Crystal record: RbAgSiF6 (P312)

The starting structure is a calculated one from the Alexandria database (agm005085979).

How was it computed?
r2SCAN: meta-GGA DFT (our DFT code), gave the structure
HSE06: hybrid DFT (our DFT code), at the r2SCAN geometry
PBEsol: plane-wave DFT (our DFT code), relaxed for itself

Computing times, on virtual CPUs of a shared AMD EPYC server
Method | k-points | One run
r2SCAN (our DFT code) | 6×6×5 | 41 s on 1 CPU
PBEsol (our DFT code) | 6×6×5 | 24 s on 1 CPU
rSCAN (Quantum ESPRESSO) | 6×6×5 | not given
MVS (VASP) | 6×6×5 | not given
HSE06 (our DFT code) | 3×3×3 | 39 s on 1 CPU
HISS (our DFT code) | 3×3×3 | 46 s on 1 CPU
HSE06+BSE (VASP) | 7×7×6 | not given
One run is the wall time to compute the 9-atom cell from scratch, at fixed geometry with those k-points, plus any analysis of its bands, orbitals and charges, which differs between methods. The time of a method with +BSE in its name includes its semilocal bands and screening, but not the run whose gap it borrows.

What does the calculation predict?
Property | r2SCAN | HSE06 | PBEsol
Band gap (eV) | 3.85 | 5.39 | 3.26
Formation energy (eV/atom) | −2.915 | n/a | −2.685
Volume per atom (Å³) | 17.26 | n/a | 17.35
Bulk modulus (GPa) | n/a | n/a | 25
Harmonic-mean electron mass (m_e) | 0.688 | n/a | 0.674
Long-wavelength refractive index | 1.39 | n/a | 1.42

In r2SCAN the gap is nearly direct; the valence edge is mainly Ag d. Excitons were added by the Bethe-Salpeter equation (HSE06+BSE, in VASP), on PBEsol bands moved rigidly to the gap of HSE06. In tests, such excitons' binding energies lay up to 35% above those of published calculations. The ions are held still. In a polar crystal their screening weakens the real binding, at times severalfold if it is well under 1 eV. In HSE06+BSE, the lowest direct exciton's binding energy is 3.14 eV. The binding energy counts from the smallest direct gap, and that exciton is dark or weak.

What is known of its stability?
At 0 K, r2SCAN finds it unstable, with imaginary vibration at the zone centre (down to 28i cm⁻¹).

Where are the atoms?
data_RbAgSiF6
_symmetry_space_group_name_H-M 'P312'
_symmetry_Int_Tables_number 149
_cell_length_a 5.773
_cell_length_b 5.773
_cell_length_c 5.383
_cell_angle_alpha 90
_cell_angle_beta 90
_cell_angle_gamma 120
loop_
_atom_site_label
_atom_site_fract_x
_atom_site_fract_y
_atom_site_fract_z
F1 0.6648 0.0919 0.3181
Si1 0.6667 0.3333 0.5
Rb1 0 0 0
Ag1 0.3333 0.6667 0.5

Rb has 6 F at 2.83 Å; Si has 6 F at 1.70 Å; Ag has 6 F at 2.44 Å.